Relaxed structures: Ta12VMo11C4N12

A second V atom was put on Mo sites at different distances from the first, in V-doped Ta3Mo3CN3. All runs used one cell of 40 atoms, in which the atoms and the lattice relaxed.

Ta12VMo11C4N12 (I4mm), relaxed in r2SCAN:
{"group": "I4mm", "cell": {"a": 6.089, "c": 25.167}, "sites": [["C", "8c", 0.2499, 0.2499, 0.8375], ["Mo", "2a", 0, 0, 0.5026], ["Mo", "4b", 0, 0.5, 0.0024], ["Mo", "8c", 0.2493, 0.2493, 0.0727], ["Mo", "8c", 0.2497, 0.2497, 0.2494], ["N", "2a", 0, 0, 0.0846], ["N", "2a", 0, 0, 0.4151], ["N", "2a", 0, 0, 0.5869], ["N", "2a", 0, 0, 0.9168], ["N", "4b", 0, 0.5, 0.0867], ["N", "4b", 0, 0.5, 0.4147], ["N", "8c", 0.2497, 0.2497, 0.161], ["Ta", "2a", 0, 0, 0.1749], ["Ta", "2a", 0, 0, 0.325], ["Ta", "2a", 0, 0, 0.6754], ["Ta", "2a", 0, 0, 0.8253], ["Ta", "4b", 0, 0.5, 0.1756], ["Ta", "4b", 0, 0.5, 0.3243], ["Ta", "8c", 0.2488, 0.2488, 0.9251], ["V", "2a", 0, 0, 0.0032]]}

Ta12VMo11C4N12 (I4mm), relaxed in PBEsol:
{"group": "I4mm", "cell": {"a": 6.068, "c": 24.943}, "sites": [["C", "8c", 0.2499, 0.2499, 0.837], ["Mo", "2a", 0, 0, 0.5025], ["Mo", "4b", 0, 0.5, 0.0023], ["Mo", "8c", 0.2496, 0.2496, 0.2495], ["Mo", "8c", 0.2497, 0.2497, 0.0735], ["N", "2a", 0, 0, 0.0841], ["N", "2a", 0, 0, 0.4153], ["N", "2a", 0, 0, 0.5867], ["N", "2a", 0, 0, 0.9172], ["N", "4b", 0, 0.5, 0.0865], ["N", "4b", 0, 0.5, 0.4149], ["N", "8c", 0.2499, 0.2499, 0.1613], ["Ta", "2a", 0, 0, 0.1739], ["Ta", "2a", 0, 0, 0.3258], ["Ta", "2a", 0, 0, 0.6749], ["Ta", "2a", 0, 0, 0.8263], ["Ta", "4b", 0, 0.5, 0.1749], ["Ta", "4b", 0, 0.5, 0.3251], ["Ta", "8c", 0.249, 0.249, 0.9245], ["V", "2a", 0, 0, 0.003]]}

Ta12VMo11C4N12 (I4mm), relaxed in r2SCAN+D3(BJ)-ATM:
{"group": "I4mm", "cell": {"a": 6.079, "c": 25.106}, "sites": [["C", "8c", 0.2499, 0.2499, 0.8375], ["Mo", "2a", 0, 0, 0.5026], ["Mo", "4b", 0, 0.5, 0.0024], ["Mo", "8c", 0.2493, 0.2493, 0.0727], ["Mo", "8c", 0.2497, 0.2497, 0.2494], ["N", "2a", 0, 0, 0.0847], ["N", "2a", 0, 0, 0.415], ["N", "2a", 0, 0, 0.587], ["N", "2a", 0, 0, 0.9167], ["N", "4b", 0, 0.5, 0.0867], ["N", "4b", 0, 0.5, 0.4147], ["N", "8c", 0.2497, 0.2497, 0.1609], ["Ta", "2a", 0, 0, 0.1749], ["Ta", "2a", 0, 0, 0.325], ["Ta", "2a", 0, 0, 0.6755], ["Ta", "2a", 0, 0, 0.8253], ["Ta", "4b", 0, 0.5, 0.1756], ["Ta", "4b", 0, 0.5, 0.3243], ["Ta", "8c", 0.2488, 0.2488, 0.9251], ["V", "2a", 0, 0, 0.0032]]}

Ta6VMo5C2N6 (Cm), close pair, relaxed in r2SCAN:
{"group": "Cm", "cell": {"a": 8.599, "b": 8.596, "c": 13.274, "beta": 108.86}, "sites": [["C", "2a", 0.087, 0, 0.6751], ["C", "2a", 0.0875, 0.5, 0.6756], ["C", "4b", 0.3371, 0.2501, 0.675], ["Mo", "2a", 0.0023, 0.5, 0.0065], ["Mo", "2a", 0.3292, 0.5, 0.1464], ["Mo", "2a", 0.4993, 0, 0.4985], ["Mo", "2a", 0.4994, 0.5, 0.4985], ["Mo", "4b", 0.0706, 0.2464, 0.145], ["Mo", "4b", 0.2493, 0.2499, 0.4985], ["Mo", "4b", 0.2522, 0.2487, 0.0056], ["N", "2a", 0.0847, 0.5, 0.1729], ["N", "2a", 0.0921, 0, 0.1692], ["N", "2a", 0.4112, 0, 0.3218], ["N", "2a", 0.4121, 0.5, 0.3216], ["N", "2a", 0.4148, 0, 0.8304], ["N", "2a", 0.4165, 0.5, 0.8342], ["N", "4b", 0.1609, 0.2495, 0.3214], ["N", "4b", 0.1643, 0.2501, 0.8297], ["N", "4b", 0.3353, 0.2461, 0.1729], ["Ta", "2a", 0.1741, 0.5, 0.3487], ["Ta", "2a", 0.1741, 0, 0.8507], ["Ta", "2a", 0.1761, 0.5, 0.8519], ["Ta", "2a", 0.1762, 0, 0.3491], ["Ta", "2a", 0.3246, 0, 0.6498], ["Ta", "2a", 0.325, 0.5, 0.6508], ["Ta", "4b", 0.074, 0.2501, 0.6487], ["Ta", "4b", 0.4247, 0.2508, 0.8505], ["Ta", "4b", 0.425, 0.2491, 0.3498], ["V", "2a", 0.0036, 0, 0.0068], ["V", "2a", 0.3239, 0, 0.1473]]}

Ta6VMo5C2N6 (Cm), close pair, relaxed in PBEsol:
{"group": "Cm", "cell": {"a": 8.576, "b": 8.574, "c": 13.154, "beta": 108.97}, "sites": [["C", "2a", 0.0869, 0, 0.6738], ["C", "2a", 0.0873, 0.5, 0.6743], ["C", "4b", 0.3368, 0.2501, 0.6736], ["Mo", "2a", 0.0023, 0.5, 0.006], ["Mo", "2a", 0.3272, 0.5, 0.1483], ["Mo", "2a", 0.4989, 0, 0.4985], ["Mo", "2a", 0.4997, 0.5, 0.4987], ["Mo", "4b", 0.0716, 0.2489, 0.1469], ["Mo", "4b", 0.2493, 0.2496, 0.4986], ["Mo", "4b", 0.2523, 0.2489, 0.0054], ["N", "2a", 0.0843, 0.5, 0.1728], ["N", "2a", 0.0899, 0, 0.1671], ["N", "2a", 0.4113, 0, 0.3223], ["N", "2a", 0.4116, 0.5, 0.3226], ["N", "2a", 0.4154, 0, 0.8307], ["N", "2a", 0.4171, 0.5, 0.835], ["N", "4b", 0.1607, 0.2499, 0.3222], ["N", "4b", 0.1647, 0.2502, 0.83], ["N", "4b", 0.3344, 0.2459, 0.1723], ["Ta", "2a", 0.1732, 0.5, 0.348], ["Ta", "2a", 0.1739, 0, 0.3457], ["Ta", "2a", 0.174, 0, 0.8496], ["Ta", "2a", 0.1757, 0.5, 0.8509], ["Ta", "2a", 0.3261, 0, 0.6518], ["Ta", "2a", 0.3267, 0.5, 0.6534], ["Ta", "4b", 0.0752, 0.2501, 0.6503], ["Ta", "4b", 0.4237, 0.2491, 0.3482], ["Ta", "4b", 0.4244, 0.2507, 0.8494], ["V", "2a", 0.0039, 0, 0.0064], ["V", "2a", 0.3286, 0, 0.1506]]}

Ta6VMo5C2N6 (Cm), close pair, relaxed in r2SCAN+D3(BJ)-ATM:
{"group": "Cm", "cell": {"a": 8.589, "b": 8.585, "c": 13.243, "beta": 108.87}, "sites": [["C", "2a", 0.0871, 0, 0.675], ["C", "2a", 0.0876, 0.5, 0.6755], ["C", "4b", 0.3372, 0.2501, 0.6749], ["Mo", "2a", 0.0022, 0.5, 0.0065], ["Mo", "2a", 0.3299, 0.5, 0.1463], ["Mo", "2a", 0.4993, 0.5, 0.4985], ["Mo", "2a", 0.4994, 0, 0.4985], ["Mo", "4b", 0.0701, 0.246, 0.145], ["Mo", "4b", 0.2492, 0.25, 0.4986], ["Mo", "4b", 0.252, 0.2487, 0.0055], ["N", "2a", 0.0849, 0.5, 0.1728], ["N", "2a", 0.0927, 0, 0.1695], ["N", "2a", 0.4111, 0, 0.3217], ["N", "2a", 0.4121, 0.5, 0.3216], ["N", "2a", 0.4149, 0, 0.8303], ["N", "2a", 0.4165, 0.5, 0.8342], ["N", "4b", 0.1607, 0.2495, 0.3215], ["N", "4b", 0.1642, 0.2502, 0.8296], ["N", "4b", 0.3349, 0.2461, 0.173], ["Ta", "2a", 0.1739, 0.5, 0.3487], ["Ta", "2a", 0.1742, 0, 0.8507], ["Ta", "2a", 0.1762, 0.5, 0.852], ["Ta", "2a", 0.1762, 0, 0.3492], ["Ta", "2a", 0.3248, 0, 0.6499], ["Ta", "2a", 0.3251, 0.5, 0.6509], ["Ta", "4b", 0.0741, 0.2501, 0.6488], ["Ta", "4b", 0.4247, 0.2508, 0.8506], ["Ta", "4b", 0.4249, 0.2491, 0.3498], ["V", "2a", 0.0035, 0, 0.0066], ["V", "2a", 0.3241, 0, 0.1472]]}

Ta6VMo5C2N6 (P4mm), middle pair, relaxed in r2SCAN:
{"group": "P4mm", "cell": {"a": 4.309, "c": 12.503}, "sites": [["C", "2c", 0, 0.5, 0.6759], ["Mo", "1b", 0.5, 0.5, 0.0044], ["Mo", "2c", 0, 0.5, 0.1433], ["Mo", "2c", 0, 0.5, 0.4989], ["N", "1a", 0, 0, 0.1685], ["N", "1a", 0, 0, 0.8351], ["N", "1b", 0.5, 0.5, 0.1728], ["N", "1b", 0.5, 0.5, 0.8295], ["N", "2c", 0, 0.5, 0.3212], ["Ta", "1a", 0, 0, 0.349], ["Ta", "1a", 0, 0, 0.6519], ["Ta", "1b", 0.5, 0.5, 0.3508], ["Ta", "1b", 0.5, 0.5, 0.6486], ["Ta", "2c", 0, 0.5, 0.8521], ["V", "1a", 0, 0, 0.0066]]}

Ta6VMo5C2N6 (P4mm), middle pair, relaxed in PBEsol:
{"group": "P4mm", "cell": {"a": 4.293, "c": 12.4}, "sites": [["C", "2c", 0, 0.5, 0.6748], ["Mo", "1b", 0.5, 0.5, 0.0044], ["Mo", "2c", 0, 0.5, 0.1449], ["Mo", "2c", 0, 0.5, 0.499], ["N", "1a", 0, 0, 0.1679], ["N", "1a", 0, 0, 0.8355], ["N", "1b", 0.5, 0.5, 0.1725], ["N", "1b", 0.5, 0.5, 0.8299], ["N", "2c", 0, 0.5, 0.3218], ["Ta", "1a", 0, 0, 0.3473], ["Ta", "1a", 0, 0, 0.6539], ["Ta", "1b", 0.5, 0.5, 0.3496], ["Ta", "1b", 0.5, 0.5, 0.6499], ["Ta", "2c", 0, 0.5, 0.851], ["V", "1a", 0, 0, 0.006]]}

Ta6VMo5C2N6 (P4mm), middle pair, relaxed in r2SCAN+D3(BJ)-ATM:
{"group": "P4mm", "cell": {"a": 4.302, "c": 12.474}, "sites": [["C", "2c", 0, 0.5, 0.676], ["Mo", "1b", 0.5, 0.5, 0.0044], ["Mo", "2c", 0, 0.5, 0.1433], ["Mo", "2c", 0, 0.5, 0.4988], ["N", "1a", 0, 0, 0.1687], ["N", "1a", 0, 0, 0.835], ["N", "1b", 0.5, 0.5, 0.1729], ["N", "1b", 0.5, 0.5, 0.8294], ["N", "2c", 0, 0.5, 0.3211], ["Ta", "1a", 0, 0, 0.3491], ["Ta", "1a", 0, 0, 0.6518], ["Ta", "1b", 0.5, 0.5, 0.3508], ["Ta", "1b", 0.5, 0.5, 0.6486], ["Ta", "2c", 0, 0.5, 0.8523], ["V", "1a", 0, 0, 0.0065]]}

Ta6VMo5C2N6 (Cm), far pair, relaxed in r2SCAN:
{"group": "Cm", "cell": {"a": 8.62, "b": 8.619, "c": 13.222, "beta": 109.02}, "sites": [["C", "2a", 0.4125, 0, 0.3253], ["C", "2a", 0.4156, 0.5, 0.3309], ["C", "4b", 0.1628, 0.2498, 0.3255], ["Mo", "2a", 0.0009, 0.5, 0.5012], ["Mo", "2a", 0.1778, 0, 0.8523], ["Mo", "2a", 0.1798, 0.5, 0.8541], ["Mo", "2a", 0.4977, 0, 0.9946], ["Mo", "4b", 0.2472, 0.25, 0.9951], ["Mo", "4b", 0.251, 0.2504, 0.5017], ["Mo", "4b", 0.4252, 0.2506, 0.8541], ["N", "2a", 0.0833, 0, 0.1671], ["N", "2a", 0.0855, 0, 0.6709], ["N", "2a", 0.0858, 0.5, 0.1707], ["N", "2a", 0.0893, 0.5, 0.6778], ["N", "2a", 0.4138, 0, 0.8251], ["N", "2a", 0.417, 0.5, 0.8298], ["N", "4b", 0.1613, 0.2496, 0.8257], ["N", "4b", 0.3356, 0.2504, 0.1714], ["N", "4b", 0.3386, 0.2502, 0.6777], ["Ta", "2a", 0.176, 0.5, 0.3527], ["Ta", "2a", 0.1766, 0, 0.3523], ["Ta", "2a", 0.3238, 0.5, 0.6481], ["Ta", "2a", 0.324, 0, 0.6468], ["Ta", "2a", 0.3243, 0, 0.1508], ["Ta", "2a", 0.3269, 0.5, 0.1514], ["Ta", "4b", 0.0731, 0.2506, 0.6467], ["Ta", "4b", 0.075, 0.2488, 0.1502], ["Ta", "4b", 0.4269, 0.2495, 0.354], ["V", "2a", 0.4966, 0.5, 0.9934], ["V", "2a", 0.4997, 0.5, 0.5006]]}

Ta6VMo5C2N6 (Cm), far pair, relaxed in PBEsol:
{"group": "Cm", "cell": {"a": 8.59, "b": 8.589, "c": 13.117, "beta": 109.11}, "sites": [["C", "2a", 0.0839, 0, 0.6681], ["C", "2a", 0.087, 0.5, 0.6737], ["C", "4b", 0.3368, 0.2501, 0.6736], ["Mo", "2a", 0.0023, 0.5, 0.0052], ["Mo", "2a", 0.3224, 0, 0.1473], ["Mo", "2a", 0.3241, 0.5, 0.1496], ["Mo", "2a", 0.499, 0, 0.4988], ["Mo", "4b", 0.0745, 0.2497, 0.1473], ["Mo", "4b", 0.249, 0.2494, 0.4984], ["Mo", "4b", 0.2526, 0.2499, 0.0048], ["N", "2a", 0.0836, 0, 0.169], ["N", "2a", 0.0866, 0.5, 0.1744], ["N", "2a", 0.4113, 0, 0.3227], ["N", "2a", 0.4147, 0.5, 0.3295], ["N", "2a", 0.4147, 0, 0.8299], ["N", "2a", 0.417, 0.5, 0.8338], ["N", "4b", 0.1615, 0.25, 0.3228], ["N", "4b", 0.1646, 0.2498, 0.8291], ["N", "4b", 0.3377, 0.2502, 0.1738], ["Ta", "2a", 0.1725, 0, 0.847], ["Ta", "2a", 0.175, 0.5, 0.848], ["Ta", "2a", 0.1751, 0, 0.3496], ["Ta", "2a", 0.1756, 0.5, 0.3519], ["Ta", "2a", 0.3248, 0.5, 0.6503], ["Ta", "2a", 0.325, 0, 0.6493], ["Ta", "4b", 0.0739, 0.2504, 0.6477], ["Ta", "4b", 0.4245, 0.2511, 0.8488], ["Ta", "4b", 0.426, 0.2496, 0.3518], ["V", "2a", 0.0006, 0, 0.4994], ["V", "2a", 0.0031, 0, 0.006]]}

Ta6VMo5C2N6 (Cm), far pair, relaxed in r2SCAN+D3(BJ)-ATM:
{"group": "Cm", "cell": {"a": 8.606, "b": 8.605, "c": 13.193, "beta": 109.03}, "sites": [["C", "2a", 0.0845, 0, 0.6692], ["C", "2a", 0.0876, 0.5, 0.6747], ["C", "4b", 0.3373, 0.2502, 0.6745], ["Mo", "2a", 0.0022, 0.5, 0.0053], ["Mo", "2a", 0.3198, 0, 0.1458], ["Mo", "2a", 0.322, 0.5, 0.1476], ["Mo", "2a", 0.4991, 0, 0.4988], ["Mo", "4b", 0.0749, 0.2493, 0.1458], ["Mo", "4b", 0.249, 0.2496, 0.4983], ["Mo", "4b", 0.2529, 0.25, 0.0049], ["N", "2a", 0.0829, 0, 0.1703], ["N", "2a", 0.086, 0.5, 0.175], ["N", "2a", 0.4105, 0, 0.3221], ["N", "2a", 0.4142, 0, 0.8292], ["N", "2a", 0.4143, 0.5, 0.3289], ["N", "2a", 0.4167, 0.5, 0.8329], ["N", "4b", 0.1614, 0.2498, 0.3223], ["N", "4b", 0.1644, 0.2496, 0.8285], ["N", "4b", 0.339, 0.2504, 0.1745], ["Ta", "2a", 0.1732, 0, 0.8487], ["Ta", "2a", 0.1758, 0.5, 0.8493], ["Ta", "2a", 0.1759, 0.5, 0.3532], ["Ta", "2a", 0.1761, 0, 0.3519], ["Ta", "2a", 0.3236, 0.5, 0.6478], ["Ta", "2a", 0.3241, 0, 0.6473], ["Ta", "4b", 0.0731, 0.2505, 0.646], ["Ta", "4b", 0.4251, 0.2512, 0.8499], ["Ta", "4b", 0.4269, 0.2495, 0.3534], ["V", "2a", 0.0002, 0, 0.4993], ["V", "2a", 0.0033, 0, 0.0065]]}
